Ti5MoCu2 (I4/mmm)

The starting structure is a calculated one from the Alexandria database (agm005961315).

Structure relaxed by r2SCAN in our DFT code. Also run on that structure: the hybrid HSE06 (our DFT code). Relaxed separately: PBEsol (our DFT code) and the machine-learned potential PET-MAD-S 1.6.

Computing times, on virtual CPUs of a shared AMD EPYC server
Method | k-points | One run
r2SCAN (our DFT code) | 8×8×8 | 46 s on 1 CPU
r2SCAN (VASP) | 8×8×8 | not given
PBEsol (our DFT code) | 8×8×8 | 32 s on 1 CPU
r2SCAN+SOC (our DFT code) | 8×8×8 | 84 s on 2 CPUs
MS0 (VASP) | 8×8×8 | not given
HSE06 (our DFT code) | 8×8×8 | 62 s on 8 CPUs
PET-MAD-S 1.6 | n/a | under 1 s on 1 CPU
One run is the wall time to compute the 8-atom cell from scratch, at fixed geometry with those k-points, plus any analysis of its bands, orbitals and charges, which differs between methods.

HSE06 tends to make a metal's bands too wide and its moments too large, so a GGA is often nearer to measurement. The density of states is a broadened average over interpolated bands, and can be 20% or more from the value at the Fermi level itself.

The crystal is tetragonal (I4/mmm). Its primitive cell in fractional coordinates:
a, b, c = 4.46, 4.46, 6.908 Å; α, β, γ = 71.17°, 71.17°, 90°
Ti 0 0 0
Ti 0.8736 0.3736 0.2527
Ti 0.1264 0.6264 0.7473
Ti 0.3736 0.8736 0.2527
Ti 0.6264 0.1264 0.7473
Cu 0.7524 0.7524 0.4952
Cu 0.2476 0.2476 0.5048
Mo 0.5 0.5 0

Property | r2SCAN | HSE06 | PBEsol | PET-MAD-S 1.6
Formation energy (eV/atom) | −0.056 | n/a | −0.073 | −0.085
Volume per atom (Å³) | 15.28 | n/a | 14.88 | 15.26
Bulk modulus (GPa) | n/a | n/a | 143 | 124
Density of states at E_F (states/eV per atom) | 1.26 | 0.92 | 1.31 | n/a
Shear modulus (GPa) | n/a | n/a | 39 | 43
Debye temperature from elasticity (K) | n/a | n/a | 338 | 352
Highest phonon at Γ (cm⁻¹) | n/a | n/a | 260 | 273

It has no band gap in r2SCAN, and the states at the Fermi level are mainly Ti d. It has none in HSE06 either.

At 0 K, PBEsol finds no imaginary vibration at the zone centre.